Relaxed structures: PtO

The crystal structure of PtO was changed from P42/m to zinc blende, wurtzite or rocksalt. The composition was held, and the atoms and the lattice relaxed within each structure's symmetry.

PtO (P42/m), relaxed in OFR2 (VASP):
{"group": "P4_2/m", "cell": {"a": 5.744, "c": 5.838}, "sites": [["O", "8k", 0.1935, 0.3056, 0.2251], ["Pt", "2c", 0, 0.5, 0], ["Pt", "2e", 0, 0, 0.25], ["Pt", "4j", 0.2518, 0.5274, 0.5]]}

PtO (F-43m), unstable to distortion according to a learned potential, relaxed in r2SCAN (VASP):
{"group": "F-43m", "cell": {"a": 4.89}, "sites": [["O", "4d", 0.25, 0.25, 0.75], ["Pt", "4a", 0, 0, 0]]}

PtO (F-43m), unstable to distortion according to a learned potential, relaxed in PBEsol (VASP):
{"group": "F-43m", "cell": {"a": 4.852}, "sites": [["O", "4d", 0.25, 0.25, 0.75], ["Pt", "4a", 0, 0, 0]]}

PtO (F-43m), unstable to distortion according to a learned potential, relaxed in OFR2 (VASP):
{"group": "F-43m", "cell": {"a": 4.87}, "sites": [["O", "4d", 0.25, 0.25, 0.75], ["Pt", "4a", 0, 0, 0]]}

PtO (P63mc), unstable to distortion according to a learned potential, relaxed in r2SCAN (VASP):
{"group": "P6_3mc", "cell": {"a": 2.823, "c": 7.073}, "sites": [["O", "2b", "1/3", "2/3", 0.3222], ["Pt", "2b", "1/3", "2/3", 0.0538]]}

PtO (P63mc), unstable to distortion according to a learned potential, relaxed in PBEsol (VASP):
{"group": "P6_3mc", "cell": {"a": 2.795, "c": 7.069}, "sites": [["O", "2b", "1/3", "2/3", 0.3222], ["Pt", "2b", "1/3", "2/3", 0.0538]]}

PtO (P63mc), unstable to distortion according to a learned potential, relaxed in OFR2 (VASP):
{"group": "P6_3mc", "cell": {"a": 2.801, "c": 7.093}, "sites": [["O", "2b", "1/3", "2/3", 0.3222], ["Pt", "2b", "1/3", "2/3", 0.0538]]}

PtO (Fm-3m), unstable to distortion according to a learned potential, relaxed in r2SCAN (VASP):
{"group": "Fm-3m", "cell": {"a": 4.582}, "sites": [["O", "4b", 0, 0, 0.5], ["Pt", "4a", 0, 0, 0]]}

PtO (Fm-3m), unstable to distortion according to a learned potential, relaxed in PBEsol (VASP):
{"group": "Fm-3m", "cell": {"a": 4.547}, "sites": [["O", "4b", 0, 0, 0.5], ["Pt", "4a", 0, 0, 0]]}

PtO (Fm-3m), unstable to distortion according to a learned potential, relaxed in OFR2 (VASP):
{"group": "Fm-3m", "cell": {"a": 4.563}, "sites": [["O", "4b", 0, 0, 0.5], ["Pt", "4a", 0, 0, 0]]}
